Computed properties of Ag3VSe4 (I-43m)

Ag3VSe4 was modelled from Tl3VSe4 (I-43m) by replacing Tl by Ag.

How was it computed?
We optimised the atoms and lattice with plane-wave r2SCAN in VASP, keeping the symmetry. We then ran LDA (GPAW) on the result. For comparison we relaxed it with PBEsol (VASP) and the machine-learned potential PET-MAD-S 1.6.

Computing times, on virtual CPUs of a shared Intel Xeon server
Method | k-points | One run
r2SCAN (VASP) | 5×5×5 | not given
r2SCAN (GPAW) | 5×5×5 | 3.6 min on 2 CPUs
PBEsol (VASP) | 5×5×5 | not given
LDA (GPAW) | 5×5×5 | 90 s on 2 CPUs
rSCAN (GPAW) | 5×5×5 | 3.4 min on 2 CPUs
PET-MAD-S 1.6 | n/a | under 1 s on 1 CPU
One run is the wall time to compute the 8-atom cell from scratch, at fixed geometry with those k-points, plus any analysis of its bands, orbitals and charges, which differs between methods.

A machine-learned potential finds that this structure, once disturbed, distorts and gains at least 98 meV per atom.

What does the calculation predict?
Property | r2SCAN | PBEsol | PET-MAD-S 1.6 | LDA
Band gap (eV) | 0.18 | 0.00 | n/a | 0.00
Formation energy (eV/atom) | −0.250 | −0.129 | −0.262 | n/a
Volume per atom (Å³) | 21.23 | 19.69 | 21.35 | n/a
Highest TO phonon at Γ (cm⁻¹) | n/a | 262 | 318 | n/a

The r2SCAN gap is so narrow that the bands may be crossed or inverted.

What is known of its stability?
At 0 K, PBEsol finds it unstable against strain.

Where are the atoms?
The crystal is cubic (I-43m). Its primitive cell in extended XYZ format, in Å:
8
Lattice="-3.4888 3.4888 3.4888 3.4888 -3.4888 3.4888 3.4888 3.4888 -3.4888" pbc="T T T"
V 0 0 0
Se 2.154 2.154 2.154
Se -1.335 1.335 1.335
Se 1.335 -1.335 1.335
Se 1.335 1.335 -1.335
Ag 0 0 3.489
Ag 0 3.489 0
Ag 3.489 0 0